Relaxed structures: WMoSi4

Films of WMoSi4 with (100) faces were cut to different thicknesses. Each has the bulk's composition, and bare surfaces. Indices refer to the conventional cell of the ordered crystal (C2/m). On the tetragonal axes of the simpler crystal in which Mo and W aren't told apart, (100) is of the type {001}. The in-plane lattice was held at the bulk's, and all atoms relaxed.

The (100) surface of WMoSi4 (C2/m), 3.9 Å film, relaxed in PBE (VASP):
6
Lattice="3.2236 0 0 0 6.4468 0 0 0 15.6024" pbc="T T F"
Si 0 3.226 6.567
Si 0 6.445 6.567
Mo 1.612 1.612 7.801
W 1.612 4.835 7.801
Si 0 3.226 9.035
Si 0 6.445 9.035

The (100) surface of WMoSi4 (C2/m), 7.9 Å film, relaxed in PBE (VASP):
12
Lattice="3.2236 0 0 0 6.4468 0 0 0 19.5379" pbc="T T F"
Si 0 0.003 6.596
Si 0 3.221 6.598
Mo 1.612 1.61 7.831
W 1.612 4.837 7.842
Si 0 0.003 9.134
Si 0 3.221 9.134
Si 1.612 1.609 10.404
Si 1.612 4.838 10.404
Mo 0 0.002 11.707
W 0 3.222 11.696
Si 1.612 1.609 12.942
Si 1.612 4.838 12.94

The (100) surface of WMoSi4 (C2/m), 11.8 Å film, relaxed in PBE (VASP):
18
Lattice="3.2236 0 0 0 6.4468 0 0 0 23.4735" pbc="T T F"
Si 0 0.001 6.584
Si 0 3.223 6.585
Mo 1.612 1.611 7.82
W 1.612 4.836 7.836
Si 0 0.004 9.111
Si 0 3.22 9.113
Si 1.612 1.608 10.42
Si 1.612 4.84 10.418
Mo 0 0 11.737
W 0 3.224 11.737
Si 1.612 1.608 13.055
Si 1.612 4.839 13.054
Si 0 3.228 14.361
Si 0 6.443 14.362
W 1.612 1.611 15.637
Mo 1.612 4.836 15.653
Si 0 0 16.89
Si 0 3.224 16.889

The (100) surface of WMoSi4 (C2/m), 15.7 Å film, relaxed in PBE (VASP):
24
Lattice="3.2236 0 0 0 6.4468 0 0 0 27.409" pbc="T T F"
Si 0 0.001 6.581
Si 0 3.223 6.58
Mo 1.612 1.611 7.822
W 1.612 4.836 7.837
Si 0 0.003 9.107
Si 0 3.22 9.108
Si 1.612 1.609 10.411
Si 1.612 4.839 10.41
Mo 0 0.001 11.733
W 0 3.223 11.734
Si 1.612 1.608 13.032
Si 1.612 4.839 13.03
Si 0 3.228 14.377
Si 0 6.443 14.379
W 1.612 1.613 15.675
Mo 1.612 4.834 15.676
Si 0 3.227 16.998
Si 0 6.444 16.999
Si 1.612 1.615 18.301
Si 1.612 4.832 18.302
W 0 0 19.572
Mo 0 3.224 19.587
Si 1.612 1.612 20.829
Si 1.612 4.835 20.828
